Computed properties of Mg2PbH6 (P-31m)

This crystal was derived from Mg2PbF6 (P-31m) by replacing F by H.

HSE06: hybrid DFT (VASP), gave the structure
r2SCAN: meta-GGA DFT (VASP), relaxed for itself
RPA@r2SCAN: random-phase approximation (VASP), at the HSE06 geometry

Computing times, on virtual CPUs of a shared Intel Xeon server
Method | k-points | One run
HSE06 (VASP) | 3×3×3 | not given
r2SCAN (VASP) | 6×6×5 | not given
GLLB-SC (GPAW) | 6×6×5 | 35 s on 2 CPUs
RPA@r2SCAN (VASP) | n/a | not given
One run is the wall time to compute the 9-atom cell from scratch, at fixed geometry with those k-points, plus any analysis of its bands, orbitals and charges, which differs between methods. Semilocal runs correct the energies, forces and stresses of HSE06 (VASP) for a coarse k-mesh, and a single run's time leaves them out. The RPA's time for a cell covers about twenty starts of its program, on the primitive cell and several k-meshes, which count as one run.

Spin-orbit coupling is left out of the properties listed below, though the crystal holds Pb. The RPA's numerical error is about 5 meV per atom in a crystal with a clear gap and 15 in one without, or at times three times that, so it doesn't resolve smaller differences. The HSE06 k-mesh is coarse, which can put its gap about 0.05 eV off.

Property | Method and value
Band gap (eV) | HSE06 gives 1.42, r2SCAN gives 1.07
Formation energy (eV/atom) | HSE06 gives 0.049, r2SCAN gives 0.003, RPA@r2SCAN gives 0.038
Volume per atom (Å³) | HSE06 gives 12.65, r2SCAN gives 12.53
Bulk modulus (GPa) | HSE06 gives 42, r2SCAN gives 43
Harmonic-mean electron mass (m_e) | r2SCAN gives 0.314

In HSE06 the gap is indirect. GLLB-SC in the program GPAW disagrees on the band gap, giving 2.32 eV. Local-orbital PBEsol in the program SIESTA disagrees on the band gap, giving 0.36 eV.

At 0 K, PBEsol in the program VASP finds no imaginary vibration at the zone centre, though the machine-learned potential PET-MAD-S 1.6 finds it unstable, with imaginary vibration in a supercell of 72 atoms (down to 165i cm⁻¹). In HSE06 it is unstable against its elements.

data_Mg2PbH6
_symmetry_space_group_name_H-M 'P-31m'
_symmetry_Int_Tables_number 162
_cell_length_a 5.128
_cell_length_b 5.128
_cell_length_c 4.998
_cell_angle_alpha 90
_cell_angle_beta 90
_cell_angle_gamma 120
loop_
_atom_site_label
_atom_site_fract_x
_atom_site_fract_y
_atom_site_fract_z
H1 0 0.3643 0.2847
Mg1 0.3333 0.6667 0.5
Pb1 0 0 0